Cd2Sn2AsSb3 (C2)

The starting structure is a calculated one from the Open Quantum Materials Database.

How was it computed?
Structure relaxed by r2SCAN in our DFT code. Relaxed separately: PBEsol (our DFT code), the hybrid B3LYP+SOC (our DFT code) and the machine-learned potential SevenNet-l3i5.

Computing times, on virtual CPUs of a shared AMD EPYC server
Method | k-points | One run
r2SCAN (our DFT code) | 5×5×5 | 2.2 min on 1 CPU
r2SCAN (VASP) | 5×5×5 | not given
PBEsol (our DFT code) | 5×5×5 | 97 s on 1 CPU
SCAN (VASP) | 5×5×5 | not given
HSE06 (VASP) | 3×3×3 | not given
B3LYP+SOC (our DFT code) | 3×3×3 | 3.1 min on 16 CPUs
SevenNet-l3i5 | n/a | under 1 s on 1 CPU
One run is the wall time to compute the 8-atom cell from scratch, at fixed geometry with those k-points, plus any analysis of its bands, orbitals and charges, which differs between methods. Semilocal runs correct the energies, forces and stresses of HSE06 (VASP) and B3LYP+SOC (our DFT code) for a coarse k-mesh, and a single run's time leaves them out.

B3LYP is a global hybrid with parameters that were fitted to molecules.

Where are the atoms?
The crystal is monoclinic (C2). Its primitive cell in fractional coordinates:
a, b, c = 7.809, 7.809, 6.445 Å; α, β, γ = 113.89°, 113.89°, 49.05°
As 0.2426 0.7574 0.5
Cd 0.1197 0.118 0.8558
Cd 0.882 0.8803 0.1442
Sn 0.5986 0.6451 0.3821
Sn 0.3549 0.4014 0.6179
Sb 0.7346 0.2654 0
Sb 0.9855 0.5138 0.7538
Sb 0.4862 0.0145 0.2462

Cd has 1 As at 2.67 and 3 Sb at 2.81 to 2.84 Å; Sn has 1 As at 2.66 and 3 Sb at 2.82 to 2.84 Å.

What does the calculation predict?
Property | r2SCAN | PBEsol | B3LYP+SOC | SevenNet-l3i5
Formation energy (eV/atom) | −0.107 | −0.011 | n/a | −0.076
Volume per atom (Å³) | 33.23 | 32.57 | 35.01 | 34.54
Bulk modulus (GPa) | n/a | 45 | n/a | 40
Shear modulus (GPa) | n/a | 19 | n/a | 11
Debye temperature from elasticity (K) | n/a | 191 | n/a | 144
Highest TO phonon at Γ (cm⁻¹) | 207 | 205 | n/a | 185

It has no band gap in r2SCAN.

What is known of its stability?
At 0 K, r2SCAN finds no imaginary vibration at the zone centre.